Relaxed structures: VNi3

In VNi3, a fraction x of the V atoms was replaced by Nb. Every composition used one cell of 8 atoms with 2 of these sites, and the atoms and the lattice relaxed.

VNi3 (P63/mmc), relaxed in PBEsol (our DFT code):
{"group": "P6_3/mmc", "cell": {"a": 4.927, "c": 4.099}, "sites": [["Ni", "6h", 0.1664, 0.3328, 0.25], ["V", "2d", "1/3", "2/3", 0.75]]}

VNi3 (P63/mmc), relaxed in mBEEF (VASP):
{"group": "P6_3/mmc", "cell": {"a": 4.922, "c": 4.115}, "sites": [["Ni", "6h", 0.1659, 0.3319, 0.25], ["V", "2d", "1/3", "2/3", 0.75]]}

VNi3 (P63/mmc), relaxed in HSE06 (our DFT code):
{"group": "P6_3/mmc", "cell": {"a": 4.907, "c": 4.137}, "sites": [["Ni", "6h", 0.1667, 0.3333, 0.25], ["V", "2d", "1/3", "2/3", 0.75]]}

VNi3 (P63/mmc), relaxed in HSEsol (our DFT code):
{"group": "P6_3/mmc", "cell": {"a": 4.862, "c": 4.094}, "sites": [["Ni", "6h", 0.1665, 0.3331, 0.25], ["V", "2d", "1/3", "2/3", 0.75]]}

NbVNi6 (P-6m2), relaxed in mBEEF (VASP):
{"group": "P-6m2", "cell": {"a": 4.999, "c": 4.196}, "sites": [["Nb", "1b", 0, 0, 0.5], ["Ni", "3j", 0.3427, 0.1713, 0], ["Ni", "3k", 0.0003, 0.5002, 0.5], ["V", "1c", "1/3", "2/3", 0]]}

NbVNi6 (P-6m2), relaxed in HSE06 (our DFT code):
{"group": "P-6m2", "cell": {"a": 4.989, "c": 4.224}, "sites": [["Nb", "1b", 0, 0, 0.5], ["Ni", "3j", 0.3414, 0.1707, 0], ["Ni", "3k", 0.0012, 0.5006, 0.5], ["V", "1c", "1/3", "2/3", 0]]}

NbVNi6 (P-6m2), relaxed in HSEsol (our DFT code):
{"group": "P-6m2", "cell": {"a": 4.943, "c": 4.183}, "sites": [["Nb", "1b", 0, 0, 0.5], ["Ni", "3j", 0.3418, 0.1709, 0], ["Ni", "3k", 0.0011, 0.5006, 0.5], ["V", "1c", "1/3", "2/3", 0]]}

NbNi3 (P63/mmc), relaxed in PBEsol (our DFT code):
{"group": "P6_3/mmc", "cell": {"a": 5.074, "c": 4.268}, "sites": [["Nb", "2d", "1/3", "2/3", 0.75], ["Ni", "6h", 0.1628, 0.3257, 0.25]]}

NbNi3 (P63/mmc), relaxed in mBEEF (VASP):
{"group": "P6_3/mmc", "cell": {"a": 5.065, "c": 4.272}, "sites": [["Nb", "2d", "1/3", "2/3", 0.75], ["Ni", "6h", 0.1629, 0.3258, 0.25]]}

NbNi3 (P63/mmc), relaxed in HSE06 (our DFT code):
{"group": "P6_3/mmc", "cell": {"a": 5.057, "c": 4.308}, "sites": [["Nb", "2d", "1/3", "2/3", 0.75], ["Ni", "6h", 0.1635, 0.3271, 0.25]]}

NbNi3 (P63/mmc), relaxed in HSEsol (our DFT code):
{"group": "P6_3/mmc", "cell": {"a": 5.012, "c": 4.27}, "sites": [["Nb", "2d", "1/3", "2/3", 0.75], ["Ni", "6h", 0.1633, 0.3266, 0.25]]}
